Relaxed structures: Ga5AlPSb5

One point defect at a time was put into Ga5AlPSb5: P-on-Ga antisite (site 3 of 5); P-on-Ga antisite (site 4 of 5); Al-on-Sb antisite (site 3 of 5). The perfect cell has 24 atoms. Its lattice was held, and the atoms relaxed.

Ga5AlPSb5 (P1), relaxed in r2SCAN:
24
Lattice="-2.4629 -4.2702 6.968 2.4629 -4.2702 -6.968 11.0654 -2.1351 -0.0062" pbc="T T T"
Ga 8.579 -6.405 -3.674
Al 4.92 -4.271 -3.503
Ga 1.263 -6.404 -3.442
Ga 1.263 -2.134 -3.442
Sb 11.024 -6.404 -2.672
Sb 7.393 -4.271 -2.618
Sb 3.728 -6.406 -2.549
Sb 3.728 -2.136 -2.549
Ga 11.032 -6.405 -0.045
Ga 7.229 -8.54 0.097
Ga 3.872 -6.406 0.086
Ga 7.229 -4.27 0.097
Ga 3.872 -2.136 0.086
Sb 2.498 -8.541 0.838
Sb 2.498 -4.271 0.838
Sb 9.786 -8.539 0.892
P 6.142 -6.405 0.871
Sb 9.786 -4.269 0.892
P 6.142 -2.135 0.871
Ga 6.116 -6.405 3.294
Al 2.457 -4.271 3.465
Sb 8.561 -6.404 4.295
Sb 4.93 -4.271 4.35
Ga 8.569 -6.405 6.923

Ga5AlPSb5 (P1), relaxed in PBEsol:
24
Lattice="-2.4506 -4.257 6.9429 2.4506 -4.257 -6.9429 11.0203 -2.1285 -0.0026" pbc="T T T"
Ga 8.539 -6.386 -3.663
Al 4.899 -4.258 -3.493
Ga 1.26 -6.384 -3.425
Ga 1.26 -2.127 -3.425
Sb 10.973 -6.384 -2.663
Sb 7.365 -4.257 -2.603
Sb 3.714 -6.386 -2.532
Sb 3.714 -2.129 -2.532
Ga 10.983 -6.384 -0.045
Ga 7.197 -8.514 0.102
Ga 3.861 -6.387 0.092
Ga 7.197 -4.257 0.102
Ga 3.861 -2.13 0.092
Sb 2.485 -8.515 0.829
Sb 2.485 -4.258 0.829
Sb 9.746 -8.513 0.896
P 6.123 -6.385 0.867
Sb 9.746 -4.256 0.896
P 6.123 -2.128 0.867
Ga 6.088 -6.386 3.279
Al 2.449 -4.258 3.449
Sb 8.523 -6.384 4.279
Sb 4.915 -4.257 4.34
Ga 8.532 -6.384 6.898

Ga5AlPSb5 (P1), relaxed in r2SCAN+SOC:
24
Lattice="-2.4621 -4.2708 6.9669 2.4621 -4.2708 -6.9669 11.0651 -2.1354 -0.0051" pbc="T T T"
Ga 8.577 -6.406 -3.673
Al 4.919 -4.271 -3.501
Ga 1.261 -6.406 -3.441
Ga 1.261 -2.135 -3.441
Sb 11.022 -6.405 -2.671
Sb 7.393 -4.271 -2.618
Sb 3.726 -6.407 -2.549
Sb 3.726 -2.136 -2.549
Ga 11.033 -6.406 -0.042
Ga 7.227 -8.541 0.098
Ga 3.874 -6.407 0.087
Ga 7.227 -4.271 0.098
Ga 3.874 -2.136 0.087
Sb 2.5 -8.542 0.838
Sb 2.5 -4.272 0.838
Sb 9.786 -8.541 0.892
P 6.144 -6.406 0.87
Sb 9.786 -4.27 0.892
P 6.144 -2.135 0.87
Ga 6.115 -6.406 3.294
Al 2.457 -4.271 3.466
Sb 8.56 -6.405 4.296
Sb 4.93 -4.271 4.349
Ga 8.571 -6.406 6.925

A neutral P-on-Ga antisite (site 3 of 5) in Ga5AlPSb5 (P1), 24-atom cell, relaxed in r2SCAN:
24
Lattice="-2.4629 -4.2702 6.968 2.4629 -4.2702 -6.968 11.0654 -2.1351 -0.0062" pbc="T T T"
Sb 4.956 -4.339 -6.081
Ga 8.613 -6.404 -3.66
Ga 12.293 -8.527 -3.489
Al 4.928 -4.294 -3.44
Sb 11.052 -6.376 -2.68
Sb 3.698 -6.434 -2.554
Sb 7.428 -4.254 -2.567
Sb 3.757 -2.124 -2.552
Ga 11.045 -10.626 -0.063
Ga 11.011 -6.375 -0.059
Ga 7.219 -8.538 0.107
Ga 3.843 -6.494 0.101
P 7.156 -4.124 0.132
Ga 3.912 -2.161 0.081
Sb 2.513 -4.291 0.822
Sb 9.716 -4.193 0.822
Sb 9.786 -8.509 0.886
P 6.073 -6.624 0.909
P 6.211 -2.067 0.863
Ga 6.11 -6.438 3.268
Al 2.483 -4.262 3.45
Ga -1.171 -6.379 3.521
Sb 8.558 -6.397 4.274
Sb 4.957 -4.279 4.34

A neutral P-on-Ga antisite (site 3 of 5) in Ga5AlPSb5 (P1), 24-atom cell, relaxed in PBEsol:
24
Lattice="-2.4506 -4.257 6.9429 2.4506 -4.257 -6.9429 11.0203 -2.1285 -0.0026" pbc="T T T"
Sb 4.944 -4.305 -6.076
Ga 8.579 -6.401 -3.657
Ga 1.219 -6.383 -3.452
Al 4.911 -4.275 -3.446
Ga 1.292 -2.114 -3.417
Sb 11.001 -6.366 -2.663
Sb 3.689 -6.408 -2.551
Sb 7.41 -4.258 -2.595
Sb 3.75 -2.12 -2.531
Ga 10.949 -6.369 -0.051
Ga 7.194 -8.506 0.118
Ga 3.837 -6.429 0.091
P 7.098 -4.162 0.117
Ga 3.897 -2.151 0.094
Sb 2.483 -4.262 0.813
Sb 9.65 -4.211 0.839
Sb 9.744 -8.5 0.904
P 6.099 -6.486 0.879
P 6.179 -2.095 0.873
Ga 6.094 -6.393 3.26
Al 2.475 -4.251 3.434
Sb 8.523 -6.391 4.274
Sb 4.938 -4.265 4.341
Ga 8.536 -6.353 6.894

A neutral P-on-Ga antisite (site 3 of 5) in Ga5AlPSb5 (P1), 24-atom cell, relaxed in r2SCAN+SOC:
24
Lattice="-2.4621 -4.2708 6.9669 2.4621 -4.2708 -6.9669 11.0651 -2.1354 -0.0051" pbc="T T T"
Sb 4.955 -4.34 -6.081
Ga 8.613 -6.406 -3.66
Ga 12.293 -8.529 -3.486
Al 4.929 -4.296 -3.44
Sb 11.051 -6.377 -2.679
Sb 3.699 -6.435 -2.552
Sb 7.428 -4.255 -2.567
Sb 3.757 -2.127 -2.554
Ga 11.045 -10.627 -0.061
Ga 11.01 -6.376 -0.058
Ga 7.217 -8.539 0.107
Ga 3.844 -6.495 0.103
P 7.155 -4.121 0.134
Ga 3.912 -2.163 0.08
Sb 2.512 -4.292 0.824
Sb 9.716 -4.193 0.824
Sb 9.784 -8.51 0.886
P 6.072 -6.626 0.91
P 6.211 -2.067 0.862
Ga 6.111 -6.439 3.269
Ga -1.171 -6.379 3.52
Al 2.484 -4.263 3.451
Sb 8.559 -6.398 4.275
Sb 4.957 -4.28 4.339

A neutral P-on-Ga antisite (site 4 of 5) in Ga5AlPSb5 (P1), 24-atom cell, relaxed in r2SCAN:
24
Lattice="-2.4629 -4.2702 6.968 2.4629 -4.2702 -6.968 11.0654 -2.1351 -0.0062" pbc="T T T"
P 8.564 -6.417 -3.816
Ga 1.236 -6.418 -3.462
Al 4.95 -4.284 -3.487
Sb 10.962 -6.403 -2.717
Sb 7.428 -4.273 -2.57
Sb 3.705 -6.39 -2.539
Sb 3.742 -2.146 -2.541
Ga 11.002 -6.398 -0.046
Ga 7.22 -8.521 0.133
Ga 3.879 -6.403 0.1
Ga 7.213 -4.288 0.129
Ga 3.889 -2.135 0.103
Sb 2.498 -4.267 0.826
P 6.199 -2.131 0.838
Sb 2.52 -8.542 0.855
Sb 9.789 -8.543 0.878
P 6.145 -6.404 0.894
Sb 9.781 -4.261 0.883
Ga 6.118 -6.407 3.302
Ga -1.203 -6.391 3.507
Al 2.444 -4.254 3.464
Sb 8.558 -6.408 4.306
Sb 4.928 -4.285 4.396
Ga 8.589 -6.406 6.936

A neutral P-on-Ga antisite (site 4 of 5) in Ga5AlPSb5 (P1), 24-atom cell, relaxed in PBEsol:
24
Lattice="-2.4506 -4.257 6.9429 2.4506 -4.257 -6.9429 11.0203 -2.1285 -0.0026" pbc="T T T"
P 8.509 -6.398 -3.771
Ga 1.229 -6.397 -3.45
Al 4.935 -4.27 -3.479
Sb 10.903 -6.384 -2.714
Sb 3.687 -6.365 -2.526
Sb 7.404 -4.254 -2.547
Sb 3.735 -2.14 -2.519
Ga 10.949 -6.384 -0.054
Ga 7.189 -8.498 0.14
Ga 3.866 -6.382 0.103
Ga 7.188 -4.272 0.15
Ga 3.884 -2.132 0.115
Sb 2.513 -8.516 0.843
Sb 2.479 -4.254 0.806
P 6.181 -2.131 0.85
Sb 9.749 -8.521 0.881
P 6.126 -6.383 0.877
Sb 9.747 -4.248 0.88
Ga 6.095 -6.384 3.278
Al 2.424 -4.237 3.438
Ga -1.19 -6.372 3.5
Sb 8.522 -6.388 4.291
Sb 4.906 -4.271 4.377
Ga 8.558 -6.385 6.912

A neutral P-on-Ga antisite (site 4 of 5) in Ga5AlPSb5 (P1), 24-atom cell, relaxed in r2SCAN+SOC:
24
Lattice="-2.4621 -4.2708 6.9669 2.4621 -4.2708 -6.9669 11.0651 -2.1354 -0.0051" pbc="T T T"
P 8.563 -6.416 -3.817
Ga 1.237 -6.417 -3.461
Al 4.95 -4.284 -3.485
Sb 10.961 -6.404 -2.714
Sb 7.428 -4.272 -2.567
Sb 3.706 -6.391 -2.538
Sb 3.74 -2.146 -2.541
Ga 11.001 -6.401 -0.044
Ga 7.219 -8.523 0.132
Ga 3.879 -6.404 0.101
Ga 7.213 -4.289 0.131
Ga 3.888 -2.135 0.102
Sb 2.498 -4.268 0.825
P 6.199 -2.132 0.837
Sb 2.52 -8.543 0.855
Sb 9.788 -8.546 0.879
P 6.146 -6.406 0.894
Sb 9.781 -4.262 0.884
Ga 6.119 -6.408 3.303
Ga -1.204 -6.393 3.507
Al 2.444 -4.255 3.463
Sb 8.559 -6.408 4.307
Sb 4.928 -4.285 4.395
Ga 8.59 -6.407 6.937

A neutral Al-on-Sb antisite (site 3 of 5) in Ga5AlPSb5 (P1), 24-atom cell, relaxed in r2SCAN:
24
Lattice="-2.4629 -4.2702 6.968 2.4629 -4.2702 -6.968 11.0654 -2.1351 -0.0062" pbc="T T T"
Ga 8.509 -6.274 -3.695
Al 4.977 -4.249 -3.518
Ga 1.25 -6.395 -3.444
Ga 1.263 -2.147 -3.423
Sb 10.985 -6.403 -2.656
Sb 3.756 -6.379 -2.552
Al 7.412 -4.288 -2.543
Sb 3.755 -2.139 -2.539
Ga 11.039 -6.396 -0.017
Ga 7.188 -4.267 -0.041
Ga 11.022 -2.15 -0.029
Ga 7.219 -8.546 0.096
Ga 3.9 -6.404 0.089
Ga 3.904 -2.133 0.102
Sb 2.511 -8.539 0.822
Sb 2.516 -4.27 0.844
Sb 9.787 -8.544 0.906
P 6.161 -6.411 0.871
Sb 9.748 -4.276 0.895
P 6.168 -2.142 0.877
Ga 6.037 -6.531 3.266
Al 2.481 -4.262 3.479
Sb 8.523 -6.419 4.3
Sb 4.973 -4.271 4.345

A neutral Al-on-Sb antisite (site 3 of 5) in Ga5AlPSb5 (P1), 24-atom cell, relaxed in PBEsol:
24
Lattice="-2.4506 -4.257 6.9429 2.4506 -4.257 -6.9429 11.0203 -2.1285 -0.0026" pbc="T T T"
Ga 8.459 -6.249 -3.685
Al 4.983 -4.233 -3.516
Ga 1.249 -6.372 -3.419
Ga 1.256 -2.142 -3.401
Sb 10.923 -6.384 -2.643
Sb 3.745 -6.348 -2.542
Al 7.391 -4.273 -2.517
Sb 3.743 -2.139 -2.531
Ga 10.988 -6.375 -0.011
Ga 7.154 -4.256 -0.024
Ga 10.97 -2.146 -0.031
Ga 7.19 -8.52 0.097
Ga 3.889 -6.384 0.088
Ga 3.892 -2.128 0.101
Sb 2.496 -8.514 0.802
Sb 2.503 -4.258 0.837
Sb 9.746 -8.52 0.913
P 6.142 -6.392 0.866
Sb 9.7 -4.262 0.904
P 6.148 -2.136 0.873
Ga 6.003 -6.518 3.252
Al 2.475 -4.247 3.469
Sb 8.478 -6.397 4.279
Sb 4.966 -4.259 4.332

A neutral Al-on-Sb antisite (site 3 of 5) in Ga5AlPSb5 (P1), 24-atom cell, relaxed in r2SCAN+SOC:
24
Lattice="-2.4621 -4.2708 6.9669 2.4621 -4.2708 -6.9669 11.0651 -2.1354 -0.0051" pbc="T T T"
Ga 8.501 -6.267 -3.694
Al 4.986 -4.263 -3.507
Ga 1.248 -6.396 -3.438
Ga 1.263 -2.145 -3.425
Sb 10.983 -6.399 -2.657
Sb 3.746 -6.384 -2.55
Al 7.404 -4.28 -2.542
Sb 3.752 -2.146 -2.545
Ga 11.042 -6.394 -0.016
Ga 7.187 -4.269 -0.042
Ga 11.028 -2.151 -0.028
Ga 7.215 -8.544 0.091
Ga 3.904 -6.409 0.093
Ga 3.907 -2.131 0.098
Sb 2.509 -8.542 0.828
Sb 2.517 -4.27 0.844
Sb 9.786 -8.544 0.902
P 6.165 -6.41 0.874
Sb 9.746 -4.274 0.898
P 6.169 -2.139 0.877
Ga 6.036 -6.544 3.27
Al 2.482 -4.265 3.481
Sb 8.526 -6.418 4.296
Sb 4.975 -4.271 4.341
